Crystal record: TiPtNiZn (I-4m2)

The starting structure is a calculated one from the Alexandria database (agm005181245).

We optimised the atoms and lattice with plane-wave r2SCAN in our DFT code, keeping the symmetry. For comparison we relaxed it with PBEsol (our DFT code).

Computing times, on virtual CPUs of a shared AMD EPYC server
Method | k-points | One run
r2SCAN (our DFT code) | 12×12×12 | 91 s on 1 CPU
PBEsol (our DFT code) | 12×12×12 | 51 s on 1 CPU
mBEEF (VASP) | 12×12×12 | not given
r2SCAN+rVV10 (VASP) | 12×12×12 | not given
HSE06 (our DFT code) | 10×10×10 | 79 s on 6 CPUs
HISS+SOC (our DFT code) | 10×10×10 | 7.9 min on 16 CPUs
RPA@r2SCAN (VASP) | n/a | not given
PBEsol+DMFT (w2dynamics) | 16×16×16 | not given
One run is the wall time to compute the 4-atom cell from scratch, at fixed geometry with those k-points, plus any analysis of its bands, orbitals and charges, which differs between methods. The RPA's time for a cell covers about twenty starts of its program, on the primitive cell and several k-meshes, which count as one run. DMFT's k-points and times are for primitive cells, which can have fewer atoms, and one run covers its bands and all the iterations of its loop.

The properties listed below are for a state with no moment on Ni. The plasma energy is the unscreened one, from the bands' slopes on the Fermi surface, which was sampled on a fine grid of its own, and not on the k-mesh. It is not the plasmon's energy, which is shifted by transitions between bands. Among metals that have been measured, Drude fits to optical data mostly come within 10% of such values for simple and noble metals. They are up to about 40% lower for transition metals and their compounds, and lower still for strongly correlated ones. The mean over directions is a root mean square. Spin-orbit coupling can matter with Pt: in tests on metals with 5d elements, it lowered the plasma energy by 5% typically and 17% at most. The product ρλ of resistivity and mean free path follows from the Fermi surface alone, which was sampled on a fine grid of its own, and not on the k-mesh. It assumes one mean free path λ for all electrons, and gives neither ρ nor λ by itself. The smaller it is, the less resistivity a thin film's or wire's surfaces add. As a guide to real films it is rough: among metals that have been measured, fits to resistivity against thickness match it for some, and are larger for most, at times tenfold. The mean over directions is a harmonic one. Spin-orbit coupling can matter with Pt: in tests on W and Pt, it raised ρλ by 10 to 25%.

The crystal is tetragonal (I-4m2). Its primitive cell in extended XYZ format, in Å:
4
Lattice="-1.9247 1.9247 3.6484 1.9247 -1.9247 3.6484 1.9247 1.9247 -3.6484" pbc="T T T"
Ti 0 0 0
Ni 1.925 0 1.824
Zn 0 0 3.648
Pt 0 1.925 1.824

Method | Formation energy (eV/atom) | Volume per atom (Å³) | Drude plasma energy (mean over directions), in eV | Resistivity times mean free path, ρλ (mean over directions), in 10⁻¹⁶ Ω m²
r2SCAN | −0.676 | 13.52 | 1.58 | 64.2
PBEsol | −0.650 | 13.31 | 1.61 | 58.0

It has no band gap in r2SCAN, and the states at the Fermi level are mainly Ti d and Ni d. It has none in HSE06 or HISS+SOC either. Local-orbital vdW-DF in the program SIESTA disagrees on the volume per atom, giving 14.48 Å³. Dynamical mean-field theory (PBEsol+DMFT in w2dynamics; U = 8.5 eV and J = 0.93 eV on Ni d; U = 3.7 eV and J = 0.57 eV on Ti d) describes the paramagnet at 600 K. Such results depend on U and J. The paramagnet is a Fermi liquid. It has a mass enhancement of 1.3 and no large unscreened d moment.

At 0 K, r2SCAN finds no imaginary vibration in a supercell of 500 atoms. The RPA's numerical error is about 5 meV per atom in a crystal with a clear gap and 15 in one without, or at times three times that, so it doesn't resolve smaller differences. Its formation energies count from magnetic elements whose own energies can be 0.1 to 0.2 eV per atom off. In RPA@r2SCAN (VASP), at the r2SCAN geometry, this crystal's formation energy from the elements is −0.652 eV/atom.